Relaxed structures: HfTiNi2Sn2

In HfTiNi2Sn2, one Sn atom in 8 (next to 4 Hf, 4 Ni and 2 Ti) was replaced by As, In or Bi. All runs used one cell of 24 atoms, in which the atoms and the lattice relaxed.

As substituting for Sn (next to 4 Hf, 4 Ni and 2 Ti) in HfTiNi2Sn2 (Pmn21), 1 in 8, relaxed in PBE:
24
Lattice="-4.2466 -0.0026 -6.014 4.2466 -0.0026 -6.014 0 -8.492 -0.0037" pbc="T T T"
Ti 0 -7.438 -12.002
Ni 0 -5.292 -10.518
Ni 0 -1.127 -10.442
Sn 0 -7.483 -8.997
Hf -2.108 -5.297 -9.034
Hf 2.108 -5.297 -9.034
As 0 -3.158 -9.043
Ti -2.11 -1.077 -9.008
Ti 2.11 -1.077 -9.008
Ni -2.073 -3.139 -7.589
Ni 2.073 -3.139 -7.589
Ni -2.13 -7.465 -7.506
Ni 2.13 -7.465 -7.506
Hf 0 -3.178 -6.06
Ti 0 -7.437 -5.996
Sn -2.119 -5.351 -6.036
Sn 2.119 -5.351 -6.036
Sn -2.128 -1.021 -5.982
Sn 2.128 -1.021 -5.982
Ni 0 -5.34 -4.53
Ni 0 -1.033 -4.5
Sn 0 -7.472 -2.987
Sn 0 -3.14 -3.043
Hf 0 -3.181 -0.01

In substituting for Sn (next to 4 Hf, 4 Ni and 2 Ti) in HfTiNi2Sn2 (Pmn21), 1 in 8, relaxed in PBE:
24
Lattice="-4.279 -0.0035 -6.0573 4.279 -0.0035 -6.0573 0 -8.5346 -0.005" pbc="T T T"
Hf 0 -3.207 -12.104
Ni 0 -5.409 -10.64
Ni 0 -1.015 -10.604
Sn 0 -7.518 -9.063
Hf -2.13 -5.331 -9.101
Hf 2.13 -5.331 -9.101
In 0 -3.158 -9.104
Ti -2.133 -1.076 -9.072
Ti 2.133 -1.076 -9.072
Ni -2.136 -7.506 -7.565
Ni 2.136 -7.506 -7.565
Ni -2.156 -3.163 -7.577
Ni 2.156 -3.163 -7.577
Ti 0 -7.476 -6.051
Sn -2.138 -5.385 -6.08
Sn 2.138 -5.385 -6.08
Hf 0 -3.201 -6.076
Sn -2.139 -1.028 -6.032
Sn 2.139 -1.028 -6.032
Ni 0 -5.378 -4.57
Ni 0 -1.032 -4.535
Sn 0 -7.51 -3.01
Sn 0 -3.156 -3.048
Ti 0 -7.475 -0.006

Bi substituting for Sn (next to 4 Hf, 4 Ni and 2 Ti) in HfTiNi2Sn2 (Pmn21), 1 in 8, relaxed in PBE:
24
Lattice="-4.2821 0.0038 -6.0712 4.2821 0.0038 -6.0712 0 -8.549 0.0053" pbc="T T T"
Ti 0 -7.478 -12.116
Ni 0 -5.398 -10.654
Ni 0 -0.999 -10.638
Sn 0 -7.518 -9.07
Bi 0 -3.146 -9.13
Ni -2.145 -7.511 -7.575
Ni 2.145 -7.511 -7.575
Ni -2.161 -3.168 -7.594
Ni 2.161 -3.168 -7.594
Ti 0 -7.482 -6.053
Sn -2.137 -5.388 -6.086
Sn 2.137 -5.388 -6.086
Hf 0 -3.201 -6.044
Sn -2.136 -1.02 -6.046
Sn 2.136 -1.02 -6.046
Ni 0 -5.383 -4.567
Ni 0 -1.031 -4.533
Sn 0 -3.161 -3.057
Sn 0 -7.521 -3.004
Hf -2.119 -5.374 -3.042
Hf 2.119 -5.374 -3.042
Ti -2.109 -1.027 -3.024
Ti 2.109 -1.027 -3.024
Hf 0 -3.204 -0.046
